Relaxed structures: Cu2O3

Films of Cu2O3 with (110) faces were cut to different thicknesses. Each has the bulk's composition, and bare surfaces. The in-plane lattice was held at the bulk's, and all atoms relaxed.

The (110) surface of Cu2O3 (Fdd2), 3.7 Å film, relaxed in r2SCAN:
10
Lattice="7.6281 0 0 0 3.4465 0 0 0 15.7664" pbc="T T F"
O 4.432 0.761 6.229
Cu 2.738 0.662 6.671
O 1.019 0.939 6.818
Cu 5.463 1.636 7.362
O 6.813 2.608 7.883
O 2.999 2.775 7.883
Cu 0.534 1.636 8.405
O 4.979 0.939 8.949
Cu 3.259 0.662 9.095
O 1.566 0.761 9.537

The (110) surface of Cu2O3 (Fdd2), 3.7 Å film, relaxed in PBEsol:
10
Lattice="7.6296 0 0 0 3.427 0 0 0 15.7664" pbc="T T F"
O 4.449 0.773 6.258
Cu 2.749 0.685 6.702
O 1.01 0.878 6.806
Cu 5.445 1.669 7.405
O 2.999 2.648 7.883
O 6.814 2.646 7.883
Cu 0.554 1.669 8.361
O 4.989 0.878 8.96
Cu 3.25 0.685 9.064
O 1.55 0.773 9.509

The (110) surface of Cu2O3 (Fdd2), 3.7 Å film, relaxed in r2SCAN+rVV10:
10
Lattice="7.6403 0 0 0 3.3738 0 0 0 15.7664" pbc="T T F"
O 4.466 0.71 6.267
Cu 2.758 0.669 6.694
O 1.025 0.913 6.807
Cu 5.467 1.636 7.385
O 3.004 2.623 7.883
O 6.824 2.619 7.883
Cu 0.54 1.636 8.381
O 4.982 0.913 8.959
Cu 3.249 0.669 9.072
O 1.542 0.71 9.499

The (110) surface of Cu2O3 (Fdd2), 7.5 Å film, relaxed in r2SCAN:
20
Lattice="7.6281 0 0 0 3.4465 0 0 0 19.4931" pbc="T T F"
O 4.548 0.288 6.501
Cu 2.691 0.201 6.938
O 0.741 0.381 6.971
Cu 4.988 2.017 6.972
O 7.52 2.777 7.089
O 2.593 1.94 7.574
Cu 0.55 1.689 8.438
O 5.004 2.01 8.85
Cu 3.329 1.364 9.305
O 1.633 0.713 9.59
O 7.363 2.436 9.903
Cu 5.668 3.087 10.188
O 3.992 0.287 10.643
Cu 0.818 3.412 11.055
O 6.404 0.217 11.919
O 1.476 1.054 12.404
Cu 4.009 0.294 12.521
O 0.627 2.104 12.522
Cu 6.306 1.924 12.555
O 4.449 2.011 12.992

The (110) surface of Cu2O3 (Fdd2), 7.5 Å film, relaxed in PBEsol:
20
Lattice="7.6296 0 0 0 3.427 0 0 0 19.4931" pbc="T T F"
O 4.57 0.303 6.488
Cu 2.712 0.213 6.918
O 0.758 0.387 6.917
Cu 4.985 2.023 6.985
O 7.591 2.752 7.041
O 2.562 1.942 7.598
Cu 0.63 1.737 8.441
O 5.018 1.946 8.853
Cu 3.335 1.33 9.311
O 1.645 0.672 9.585
O 7.353 2.385 9.908
Cu 5.664 3.043 10.182
O 3.98 0.232 10.64
Cu 0.739 0.024 11.053
O 6.436 0.228 11.895
Cu 4.013 0.31 12.508
O 1.407 1.038 12.452
Cu 6.286 1.927 12.575
O 0.611 2.101 12.576
O 4.428 2.016 13.005

The (110) surface of Cu2O3 (Fdd2), 7.5 Å film, relaxed in r2SCAN+rVV10:
20
Lattice="7.6403 0 0 0 3.3738 0 0 0 19.4931" pbc="T T F"
O 4.56 0.291 6.477
Cu 2.704 0.201 6.919
O 0.743 0.382 6.959
Cu 5.03 1.983 6.974
O 7.502 2.729 7.094
O 2.603 1.904 7.587
Cu 0.533 1.637 8.436
O 5.023 1.951 8.848
Cu 3.334 1.335 9.301
O 1.639 0.685 9.585
O 7.372 2.372 9.908
Cu 5.677 3.022 10.192
O 3.988 0.264 10.645
Cu 0.838 3.324 11.058
O 6.408 0.217 11.906
O 1.509 1.042 12.399
Cu 3.981 0.296 12.519
O 0.628 2.069 12.534
Cu 6.307 1.888 12.574
O 4.451 1.978 13.016

The (110) surface of Cu2O3 (Fdd2), 11.2 Å film, relaxed in r2SCAN:
30
Lattice="7.6281 0 0 0 3.4465 0 0 0 23.2197" pbc="T T F"
O 4.466 0.13 6.33
Cu 2.768 0.534 6.77
O 1.058 0.971 6.822
Cu 5.062 2.313 7.499
O 6.812 2.702 7.454
O 3.208 2.012 7.778
Cu 0.354 1.633 8.363
O 5.208 1.329 9.071
O 1.586 0.49 9.249
Cu 3.388 0.977 9.356
O 7.427 2.256 10.063
Cu 5.646 2.633 10.309
O 3.853 3.024 10.551
Cu 0.946 0.037 10.901
O 5.998 0.363 11.61
O 2.184 1.137 11.61
Cu 3.421 0.037 12.319
O 0.514 3.024 12.668
Cu 6.349 2.633 12.911
O 4.568 2.256 13.156
Cu 0.979 0.977 13.863
O 2.782 0.49 13.97
O 6.788 1.329 14.149
Cu 4.014 1.633 14.857
O 1.159 2.012 15.442
Cu 6.933 2.313 15.721
O 5.184 2.702 15.766
O 3.309 0.971 16.398
Cu 1.599 0.534 16.45
O 7.53 0.13 16.89

The (110) surface of Cu2O3 (Fdd2), 11.2 Å film, relaxed in PBEsol:
30
Lattice="7.6296 0 0 0 3.427 0 0 0 23.2197" pbc="T T F"
O 4.563 0.297 6.433
Cu 2.792 0.437 6.861
O 1.046 0.772 6.902
Cu 5.109 2.28 7.427
O 6.869 2.622 7.427
O 3.192 2.093 7.631
Cu 0.36 1.563 8.396
O 5.192 1.352 9.051
O 1.593 0.487 9.286
Cu 3.366 1.07 9.369
O 7.433 2.236 10.07
Cu 5.654 2.637 10.288
O 3.859 3.016 10.517
Cu 0.94 0.038 10.93
O 5.999 0.377 11.61
O 2.184 1.157 11.61
Cu 3.428 0.038 12.29
O 0.51 3.016 12.702
Cu 6.344 2.637 12.931
O 4.565 2.236 13.149
O 2.775 0.487 13.934
Cu 1.003 1.07 13.851
O 6.806 1.352 14.169
Cu 4.008 1.563 14.824
O 1.176 2.093 15.588
Cu 6.889 2.28 15.793
O 5.129 2.622 15.793
O 3.322 0.772 16.318
Cu 1.576 0.437 16.359
O 7.435 0.297 16.787

The (110) surface of Cu2O3 (Fdd2), 11.2 Å film, relaxed in r2SCAN+rVV10:
30
Lattice="7.6403 0 0 0 3.3738 0 0 0 23.2197" pbc="T T F"
O 4.507 0.167 6.328
Cu 2.794 0.522 6.765
O 1.08 0.939 6.82
Cu 5.096 2.27 7.492
O 6.845 2.674 7.469
O 3.228 2 7.776
Cu 0.368 1.589 8.362
O 5.224 1.28 9.06
O 1.601 0.459 9.251
Cu 3.399 0.957 9.354
O 7.443 2.185 10.065
Cu 5.664 2.568 10.309
O 3.868 2.944 10.555
Cu 0.951 0.028 10.904
O 6.007 0.373 11.61
O 2.187 1.128 11.61
Cu 3.423 0.028 12.316
O 0.506 2.944 12.665
Cu 6.35 2.568 12.911
O 4.571 2.185 13.155
Cu 0.975 0.957 13.866
O 2.774 0.459 13.969
O 6.79 1.28 14.16
Cu 4.006 1.589 14.858
O 1.146 2 15.444
Cu 6.919 2.27 15.728
O 5.17 2.674 15.751
O 3.294 0.939 16.4
Cu 1.58 0.522 16.455
O 7.508 0.167 16.892

The (110) surface of Cu2O3 (Fdd2), 14.9 Å film, relaxed in r2SCAN:
40
Lattice="7.6281 0 0 0 3.4465 0 0 0 26.9464" pbc="T T F"
O 4.469 0.136 6.331
Cu 2.765 0.511 6.776
O 1.049 0.933 6.833
Cu 5.059 2.31 7.492
O 6.811 2.693 7.465
O 3.195 2.015 7.753
Cu 0.345 1.61 8.37
O 5.197 1.327 9.064
O 1.574 0.474 9.257
Cu 3.374 0.986 9.345
O 7.427 2.231 10.075
Cu 5.652 2.612 10.315
O 3.856 3.028 10.521
Cu 0.929 0.038 10.921
O 6.047 0.315 11.624
O 2.182 1.141 11.587
Cu 3.404 0.018 12.267
O 0.525 3.025 12.712
O 4.556 2.184 13
Cu 6.377 2.618 12.969
O 2.811 0.461 13.946
Cu 0.99 0.895 13.978
O 6.841 1.302 14.235
Cu 3.962 1.741 14.68
O 1.319 2.038 15.322
O 5.184 2.865 15.359
Cu 6.437 1.761 16.025
O 3.51 1.304 16.425
Cu 1.714 0.888 16.632
O 7.567 0.508 16.871
Cu 3.992 2.709 17.602
O 5.792 2.197 17.689
O 2.169 3.051 17.883
Cu 7.021 3.333 18.576
O 4.171 0.292 19.193
Cu 2.307 0.586 19.455
O 0.555 0.97 19.482
O 6.318 2.657 20.113
Cu 4.602 2.235 20.171
O 2.897 1.86 20.616

The (110) surface of Cu2O3 (Fdd2), 14.9 Å film, relaxed in PBEsol:
40
Lattice="7.6296 0 0 0 3.427 0 0 0 26.9464" pbc="T T F"
O 4.563 0.296 6.433
Cu 2.792 0.434 6.861
O 1.045 0.766 6.905
Cu 5.108 2.279 7.428
O 6.87 2.616 7.43
O 3.189 2.092 7.627
Cu 0.356 1.552 8.4
O 5.186 1.352 9.051
O 1.586 0.48 9.294
Cu 3.356 1.077 9.367
O 7.435 2.222 10.074
Cu 5.661 2.622 10.294
O 3.866 3.021 10.502
Cu 0.931 0.039 10.946
O 6.063 0.324 11.627
O 2.194 1.149 11.599
Cu 3.416 0.009 12.265
O 0.531 2.981 12.721
O 4.554 2.141 12.989
Cu 6.374 2.584 12.964
O 2.813 0.428 13.957
Cu 0.994 0.87 13.982
O 6.836 1.268 14.225
Cu 3.951 1.722 14.682
O 1.304 2.038 15.32
O 5.173 2.862 15.347
Cu 6.437 1.753 16
O 3.502 1.308 16.444
Cu 1.706 0.909 16.652
O 7.563 0.508 16.872
Cu 4.012 2.79 17.579
O 5.781 2.193 17.653
O 2.182 3.065 17.896
Cu 7.012 3.265 18.546
O 4.179 0.379 19.319
Cu 2.26 0.566 19.519
O 0.498 0.902 19.517
O 6.322 2.479 20.041
Cu 4.576 2.148 20.085
O 2.805 2.009 20.514

The (110) surface of Cu2O3 (Fdd2), 14.9 Å film, relaxed in r2SCAN+rVV10:
40
Lattice="7.6403 0 0 0 3.3738 0 0 0 26.9464" pbc="T T F"
O 4.517 0.174 6.327
Cu 2.799 0.506 6.767
O 1.08 0.909 6.828
Cu 5.101 2.27 7.485
O 6.852 2.669 7.479
O 3.225 2.005 7.753
Cu 0.368 1.569 8.368
O 5.223 1.28 9.052
O 1.598 0.444 9.256
Cu 3.394 0.965 9.341
O 7.451 2.162 10.076
Cu 5.679 2.548 10.315
O 3.88 2.949 10.524
Cu 0.943 0.029 10.922
O 6.065 0.326 11.624
O 2.194 1.134 11.586
Cu 3.415 0.011 12.263
O 0.527 2.943 12.706
O 4.569 2.12 13.004
Cu 6.386 2.557 12.968
O 2.809 0.433 13.943
Cu 0.992 0.87 13.979
O 6.851 1.256 14.241
Cu 3.963 1.698 14.683
O 1.313 2.013 15.323
O 5.184 2.821 15.36
Cu 6.435 1.716 16.024
O 3.498 1.262 16.423
Cu 1.699 0.861 16.632
O 7.567 0.475 16.87
Cu 3.984 2.652 17.605
O 5.78 2.131 17.69
O 2.155 2.967 17.894
Cu 7.01 3.256 18.578
O 4.153 0.318 19.194
Cu 2.277 0.583 19.461
O 0.526 0.982 19.467
O 6.298 2.596 20.118
Cu 4.579 2.193 20.18
O 2.861 1.861 20.619
